Relaxed structures: Cd6S4SeTe

In Cd6S4SeTe, one Cd atom in 18 (site 5 of 6) was replaced by Ga or In. All runs used one cell of 36 atoms, in which the atoms and the lattice relaxed.

Ga substituting for Cd (site 5 of 6) in Cd6S4SeTe (P3m1), 1 in 18, relaxed in r2SCAN (VASP) (doubtful: two programs disagree under PBEsol):
{"group": "P31m", "cell": {"a": 7.405, "c": 20.799}, "sites": [["Cd", "1a", 0, 0, 0.1598], ["Cd", "1a", 0, 0, 0.4832], ["Cd", "2b", "1/3", "2/3", 0.1559], ["Cd", "2b", "1/3", "2/3", 0.492], ["Cd", "2b", "1/3", "2/3", 0.839], ["Cd", "3c", 0, 0.6633, 0.3303], ["Cd", "3c", 0, 0.665, 0.998], ["Cd", "3c", 0, 0.6774, 0.6851], ["Ga", "1a", 0, 0, 0.843], ["S", "1a", 0, 0, 0.9553], ["S", "2b", "1/3", "2/3", 0.962], ["S", "3c", 0, 0.663, 0.4532], ["S", "3c", 0, 0.6694, 0.1202], ["S", "3c", 0, 0.6951, 0.8088], ["Se", "1a", 0, 0, 0.2876], ["Se", "2b", "1/3", "2/3", 0.2841], ["Te", "1a", 0, 0, 0.6203], ["Te", "2b", "1/3", "2/3", 0.63]]}

Ga substituting for Cd (site 5 of 6) in Cd6S4SeTe (P3m1), 1 in 18, relaxed in PBEsol (VASP) (doubtful: two programs disagree under PBEsol):
{"group": "P31m", "cell": {"a": 7.336, "c": 20.648}, "sites": [["Cd", "1a", 0, 0, 0.1597], ["Cd", "1a", 0, 0, 0.4835], ["Cd", "2b", "1/3", "2/3", 0.1561], ["Cd", "2b", "1/3", "2/3", 0.4921], ["Cd", "2b", "1/3", "2/3", 0.8391], ["Cd", "3c", 0, 0.6635, 0.3306], ["Cd", "3c", 0, 0.6653, 0.9981], ["Cd", "3c", 0, 0.6769, 0.6851], ["Ga", "1a", 0, 0, 0.8425], ["S", "1a", 0, 0, 0.9558], ["S", "2b", "1/3", "2/3", 0.962], ["S", "3c", 0, 0.6631, 0.4534], ["S", "3c", 0, 0.6692, 0.1202], ["S", "3c", 0, 0.6922, 0.8083], ["Se", "1a", 0, 0, 0.2874], ["Se", "2b", "1/3", "2/3", 0.2842], ["Te", "1a", 0, 0, 0.6202], ["Te", "2b", "1/3", "2/3", 0.6294]]}

In substituting for Cd (site 5 of 6) in Cd6S4SeTe (P3m1), 1 in 18, relaxed in r2SCAN (VASP):
{"group": "P31m", "cell": {"a": 7.434, "c": 20.916}, "sites": [["Cd", "1a", 0, 0, 0.1591], ["Cd", "1a", 0, 0, 0.4867], ["Cd", "2b", "1/3", "2/3", 0.1585], ["Cd", "2b", "1/3", "2/3", 0.488], ["Cd", "2b", "1/3", "2/3", 0.8416], ["Cd", "3c", 0, 0.6634, 0.0009], ["Cd", "3c", 0, 0.6662, 0.3301], ["Cd", "3c", 0, 0.668, 0.6819], ["In", "1a", 0, 0, 0.8407], ["S", "1a", 0, 0, 0.9624], ["S", "2b", "1/3", "2/3", 0.9638], ["S", "3c", 0, 0.6662, 0.4524], ["S", "3c", 0, 0.6673, 0.1225], ["S", "3c", 0, 0.669, 0.805], ["Se", "1a", 0, 0, 0.2864], ["Se", "2b", "1/3", "2/3", 0.2859], ["Te", "1a", 0, 0, 0.6235], ["Te", "2b", "1/3", "2/3", 0.6247]]}

In substituting for Cd (site 5 of 6) in Cd6S4SeTe (P3m1), 1 in 18, relaxed in PBEsol (VASP):
{"group": "P31m", "cell": {"a": 7.363, "c": 20.763}, "sites": [["Cd", "1a", 0, 0, 0.159], ["Cd", "1a", 0, 0, 0.4868], ["Cd", "2b", "1/3", "2/3", 0.1584], ["Cd", "2b", "1/3", "2/3", 0.4882], ["Cd", "2b", "1/3", "2/3", 0.8416], ["Cd", "3c", 0, 0.6634, 0.0009], ["Cd", "3c", 0, 0.6661, 0.3304], ["Cd", "3c", 0, 0.6682, 0.682], ["In", "1a", 0, 0, 0.8408], ["S", "1a", 0, 0, 0.963], ["S", "2b", "1/3", "2/3", 0.9636], ["S", "3c", 0, 0.6661, 0.4526], ["S", "3c", 0, 0.6673, 0.1224], ["S", "3c", 0, 0.668, 0.8046], ["Se", "1a", 0, 0, 0.2863], ["Se", "2b", "1/3", "2/3", 0.2858], ["Te", "1a", 0, 0, 0.6231], ["Te", "2b", "1/3", "2/3", 0.6245]]}
